Relaxed structures: SrBi2S4

In SrBi2S4, every Sr atom was replaced by Ca or Ba. Each began in the structure of SrBi2S4, and the atoms and the lattice relaxed within its symmetry.

SrBi2S4 (Cmcm), relaxed in r2SCAN+D4:
{"group": "Cmcm", "cell": {"a": 4.023, "b": 13.289, "c": 13.645}, "sites": [["Bi", "8f", 0, 0.3662, 0.572], ["S", "4a", 0, 0, 0], ["S", "4c", 0, 0.4554, 0.75], ["S", "8f", 0, 0.2718, 0.1182], ["Sr", "4c", 0, 0.1141, 0.75]]}

CaBi2S4 (Cmcm), unstable to distortion according to a learned potential, relaxed in PBEsol:
{"group": "Cmcm", "cell": {"a": 3.926, "b": 13.057, "c": 13.413}, "sites": [["Bi", "8f", 0, 0.3661, 0.5738], ["Ca", "4c", 0, 0.1152, 0.75], ["S", "4a", 0, 0, 0], ["S", "4c", 0, 0.4675, 0.75], ["S", "8f", 0, 0.2771, 0.122]]}

CaBi2S4 (Cmcm), unstable to distortion according to a learned potential, relaxed in r2SCAN:
{"group": "Cmcm", "cell": {"a": 3.957, "b": 13.177, "c": 13.562}, "sites": [["Bi", "8f", 0, 0.3663, 0.574], ["Ca", "4c", 0, 0.1151, 0.75], ["S", "4a", 0, 0, 0], ["S", "4c", 0, 0.4662, 0.75], ["S", "8f", 0, 0.276, 0.1211]]}

CaBi2S4 (Cmcm), unstable to distortion according to a learned potential, relaxed in r2SCAN+D4:
{"group": "Cmcm", "cell": {"a": 3.941, "b": 13.124, "c": 13.503}, "sites": [["Bi", "8f", 0, 0.3662, 0.574], ["Ca", "4c", 0, 0.1153, 0.75], ["S", "4a", 0, 0, 0], ["S", "4c", 0, 0.4663, 0.75], ["S", "8f", 0, 0.2765, 0.1216]]}

BaBi2S4 (Cmcm), held on the lattice of SrBi2S4, relaxed in HSE06:
{"group": "Cmcm", "cell": {"a": 4.025, "b": 13.322, "c": 13.669}, "sites": [["Ba", "4c", 0, 0.1116, 0.75], ["Bi", "8f", 0, 0.3657, 0.5696], ["S", "4a", 0, 0, 0], ["S", "4c", 0, 0.4421, 0.75], ["S", "8f", 0, 0.2679, 0.1149]]}
